Tetragonal Cd2CaN2 from first principles

This crystal was built from Cd2ZnN2 (I4/mmm; itself made from Ca2ZnN2 by substitution) by replacing Zn by Ca.

Method
We optimised the atoms and lattice with plane-wave PBEsol in VASP, keeping the symmetry. For comparison we relaxed it with the machine-learned potential MACE-MPA-0.

Computing times, on virtual CPUs of a shared server
Method | k-points | One run
PBEsol (VASP) | 11×11×11 | 2 min on 1 CPU
MACE-MPA-0 | n/a | under 1 s on 1 CPU
One run is the wall time to compute the 5-atom cell from scratch, at fixed geometry with those k-points, plus any analysis of its bands, orbitals and charges, which differs between methods.

A machine-learned potential finds that this structure, once disturbed, distorts and gains at least 246 meV per atom. The density of states is a broadened average over interpolated bands, and can be 20% or more from the value at the Fermi level itself.

Structure
The crystal is tetragonal (I4/mmm). Its primitive cell in JSON:
{"lattice_angstrom": [[0.0, -3.3918, 0.0], [-3.3918, 0.0, 0.0], [1.6959, -1.6959, -6.9702]], "species": ["N", "N", "Ca", "Cd", "Cd"], "fractional": [[0.8393, 0.1607, 0.3213], [0.1607, 0.8393, 0.6787], [0.0, 0.0, 0.0], [0.6726, 0.3274, 0.6547], [0.3274, 0.6726, 0.3453]]}

Stability
At 0 K, MACE-MPA-0 finds it unstable, with imaginary vibration at the zone centre (down to 60i cm⁻¹). In PBEsol it is unstable against its elements.

Properties
Property | Method and value
Formation energy (eV/atom) | PBEsol gives 0.298, MACE-MPA-0 gives 0.318
Volume per atom (Å³) | PBEsol gives 16.04, MACE-MPA-0 gives 17.27
Bulk modulus (GPa) | MACE-MPA-0 gives 65
Density of states at E_F (states/eV per atom) | PBEsol gives 0.44

It has no band gap in PBEsol, and the states at the Fermi level are mainly N p.